Crystal record: LaRu (P63/mmc)

LaRu was modelled from LaIr (P63/mmc) by replacing Ir by Ru.

The geometry is from r2SCAN (our DFT code, 500 eV cutoff) under symmetry constraints. Values from the hybrid HSE06 (our DFT code) follow a separate relaxation.

Computing times, on virtual CPUs of a shared AMD EPYC server
Method | k-points | One run
r2SCAN (our DFT code) | 10×10×7 | 31 s on 1 CPU
rSCAN (VASP) | 10×10×7 | not given
MS-PBEl (VASP) | 10×10×7 | not given
HSEsol (our DFT code) | 8×8×6 | 45 s on 4 CPUs
HSE06 (our DFT code) | 8×8×6 | 45 s on 4 CPUs
One run is the wall time to compute the 4-atom cell from scratch, at fixed geometry with those k-points, plus any analysis of its bands, orbitals and charges, which differs between methods.

The cell's proportions changed by 29% as it relaxed. The plasma energy is the unscreened one, from the bands' slopes on the Fermi surface, which was sampled on a fine grid of its own, and not on the k-mesh. It is not the plasmon's energy, which is shifted by transitions between bands. Among metals that have been measured, Drude fits to optical data mostly come within 10% of such values for simple and noble metals. They are up to about 40% lower for transition metals and their compounds, and lower still for strongly correlated ones. The mean over directions is a root mean square, and can be far from the value in any one direction: here the values in the basal plane and along c differ by a factor of up to 2.4. The resistivity is only the part that phonons cause in a perfect, ordered crystal, by the Boltzmann equation with harmonic phonons and no thermal expansion. In tests, half of 74 compounds measured 1.1 to 2 times r2SCAN's value, or 1.2 to 2.1 times PBEsol's, in part from their defects. A quarter measured more, carbides often several times as much, and a few about a third less than was computed. The mean over directions is the inverse of the mean conductivity, and is near a polycrystal's value. HSE06 tends to make a metal's bands too wide and its moments too large, so a GGA is often nearer to measurement.

Method | Formation energy (eV/atom) | Volume per atom (Å³) | Resistivity from phonons at 300 K (mean over directions), in μΩ cm | Drude plasma energy (mean over directions), in eV
r2SCAN | −0.256 | 25.51 | 13.7 | 5.05
HSE06 | −0.298 | 25.35 | n/a | n/a

It has no band gap in r2SCAN, and the states at the Fermi level are mainly La d and Ru d. It has none in HSEsol or HSE06 either. Local-orbital PBEsol in the program CP2K disagrees on the formation energy, giving −0.059 eV/atom. PBEsol in our DFT code disagrees on the formation energy, giving −0.118 eV/atom. LDA in the program GPAW has no result, as it didn't converge within the allowed steps.

At 0 K, r2SCAN finds no imaginary vibration in a supercell of 108 atoms, though the machine-learned potential MACE-MPA-0 finds it unstable, with imaginary vibration at the zone centre (down to 34i cm⁻¹).

The crystal is hexagonal (P63/mmc). Its primitive cell in POSCAR format:
LaRu
1.0
4.9334 0 0
-2.4667 4.2724 0
0 0 4.8408
La Ru
2 2
Direct
0.3333 0.6667 0.25
0.6667 0.3333 0.75
0 0 0
0 0 0.5